Computed properties of V4InGeN2 (P-6m2)

The starting structure is a calculated one from the Open Quantum Materials Database.

How was it computed?
We optimised the atoms and lattice with plane-wave r2SCAN in our DFT code, keeping the symmetry. For comparison we relaxed it with PBEsol (our DFT code).

Computing times, on virtual CPUs of a shared AMD EPYC server
Method | k-points | One run
r2SCAN (our DFT code) | 14×14×3 | 54 s on 1 CPU
PBEsol (our DFT code) | 14×14×3 | 32 s on 1 CPU
MS-B86bl (VASP) | 14×14×3 | not given
TPSS (VASP) | 14×14×3 | not given
HSE06 (our DFT code) | 11×11×3 | 56 s on 4 CPUs
HISS (our DFT code) | 11×11×3 | 62 s on 4 CPUs
PBEsol+DMFT (w2dynamics) | 18×18×4 | not given
One run is the wall time to compute the 8-atom cell from scratch, at fixed geometry with those k-points, plus any analysis of its bands, orbitals and charges, which differs between methods. DMFT's k-points and times are for primitive cells, which can have fewer atoms, and one run covers its bands and all the iterations of its loop.

The resistivity is only the part that phonons cause in a perfect, ordered crystal, by the Boltzmann equation with harmonic phonons and no thermal expansion. In tests, half of 74 compounds measured 1.1 to 2 times r2SCAN's value, or 1.2 to 2.1 times PBEsol's, in part from their defects. A quarter measured more, carbides often several times as much, and a few about a third less than was computed. With a mean free path under about 3 nm a real metal's resistivity begins to saturate. That is left out, and may be why PBEsol puts titanium's and vanadium's about 25% high. Vanadium's is 60% high in r2SCAN, which makes its coupling too strong. The mean over directions is the inverse of the mean conductivity, and is near a polycrystal's value.

Where are the atoms?
The crystal is hexagonal, P-6m2 (No. 187), with a = 3.002 Å, c = 12.605 Å. Its sites are N 2h (1/3, 2/3, 0.2630); V 2i (2/3, 1/3, 0.3459), 2g (0, 0, 0.1851); Ge 1b (0, 0, 1/2); In 1e (2/3, 1/3, 0).

What is known of its stability?
At 0 K, r2SCAN finds no imaginary vibration in a supercell of 400 atoms.

What does the calculation predict?
Property | Method and value
Formation energy (eV/atom) | r2SCAN gives −0.746, PBEsol gives −0.803
Volume per atom (Å³) | r2SCAN gives 12.30, PBEsol gives 12.06
Resistivity from phonons at 300 K (mean over directions), in μΩ cm | r2SCAN gives 61.5, PBEsol gives 44.1
Bulk modulus (GPa) | PBEsol gives 188

It has no band gap in r2SCAN, and the states at the Fermi level are mainly V d. It has none in HSE06 or HISS either. Dynamical mean-field theory (PBEsol+DMFT in w2dynamics; U = 5.8 eV and J = 0.64 eV on V d; a static U of 6 eV on N p) describes the paramagnet at 600 K. Such results depend on U and J, and some true Mott insulators stay metals. The paramagnet is a Fermi liquid. It has a mass enhancement of 1.3 and no large unscreened d moment.